Relaxed structures: ScZrN

In ScZrN, every Zr atom was replaced by Ti or Hf. Each began in the structure of ScZrN, and the atoms and the lattice relaxed within its symmetry.

ScZrN (P3m1), relaxed in optB88-vdW (VASP):
{"group": "P3m1", "cell": {"a": 3.243, "c": 5.334}, "sites": [["N", "1a", 0, 0, 0.2244], ["Sc", "1b", "1/3", "2/3", 0.9979], ["Zr", "1c", "2/3", "1/3", 0.4642]]}

ScZrN (P3m1), relaxed in r2SCAN-L (VASP):
{"group": "P3m1", "cell": {"a": 3.246, "c": 5.329}, "sites": [["N", "1a", 0, 0, 0.2253], ["Sc", "1b", "1/3", "2/3", 0.9974], ["Zr", "1c", "2/3", "1/3", 0.4639]]}

ScTiN (P3m1), relaxed in r2SCAN (our DFT code):
{"group": "P3m1", "cell": {"a": 3.103, "c": 5.08}, "sites": [["N", "1a", 0, 0, 0.2427], ["Sc", "1b", "1/3", "2/3", 0.9892], ["Ti", "1c", "2/3", "1/3", 0.4547]]}

ScTiN (P3m1), relaxed in r2SCAN-L (VASP):
{"group": "P3m1", "cell": {"a": 3.103, "c": 5.065}, "sites": [["N", "1a", 0, 0, 0.243], ["Sc", "1b", "1/3", "2/3", 0.9866], ["Ti", "1c", "2/3", "1/3", 0.457]]}

ScTiN (P3m1), relaxed in HSE06 (our DFT code):
{"group": "P3m1", "cell": {"a": 3.089, "c": 5.066}, "sites": [["N", "1a", 0, 0, 0.2428], ["Sc", "1b", "1/3", "2/3", 0.9899], ["Ti", "1c", "2/3", "1/3", 0.4539]]}

ScHfN (P3m1), relaxed in optB88-vdW (VASP):
{"group": "P3m1", "cell": {"a": 3.217, "c": 5.257}, "sites": [["Hf", "1c", "2/3", "1/3", 0.4649], ["N", "1a", 0, 0, 0.2296], ["Sc", "1b", "1/3", "2/3", 0.992]]}

ScHfN (P3m1), relaxed in r2SCAN-L (VASP):
{"group": "P3m1", "cell": {"a": 3.217, "c": 5.248}, "sites": [["Hf", "1c", "2/3", "1/3", 0.4645], ["N", "1a", 0, 0, 0.231], ["Sc", "1b", "1/3", "2/3", 0.991]]}

ScHfN (P3m1), relaxed in HSE06 (our DFT code):
{"group": "P3m1", "cell": {"a": 3.219, "c": 5.266}, "sites": [["Hf", "1c", "2/3", "1/3", 0.4625], ["N", "1a", 0, 0, 0.228], ["Sc", "1b", "1/3", "2/3", 0.996]]}

ScTiN (P3m1), held on the lattice of ScZrN, relaxed in PBEsol (our DFT code):
{"group": "P3m1", "cell": {"a": 3.217, "c": 5.304}, "sites": [["N", "1a", 0, 0, 0.2426], ["Sc", "1b", "1/3", "2/3", 0.0053], ["Ti", "1c", "2/3", "1/3", 0.4387]]}

ScTiN (P3m1), held on the lattice of ScZrN, relaxed in r2SCAN (our DFT code):
{"group": "P3m1", "cell": {"a": 3.249, "c": 5.346}, "sites": [["N", "1a", 0, 0, 0.2431], ["Sc", "1b", "1/3", "2/3", 0.0041], ["Ti", "1c", "2/3", "1/3", 0.4394]]}

ScTiN (P3m1), held on the lattice of ScZrN, relaxed in r2SCAN-L (VASP):
{"group": "P3m1", "cell": {"a": 3.246, "c": 5.33}, "sites": [["N", "1a", 0, 0, 0.2432], ["Sc", "1b", "1/3", "2/3", 0.0013], ["Ti", "1c", "2/3", "1/3", 0.4421]]}

ScTiN (P3m1), held on the lattice of ScZrN, relaxed in HSE06 (our DFT code):
{"group": "P3m1", "cell": {"a": 3.237, "c": 5.334}, "sites": [["N", "1a", 0, 0, 0.244], ["Sc", "1b", "1/3", "2/3", 0.0042], ["Ti", "1c", "2/3", "1/3", 0.4384]]}
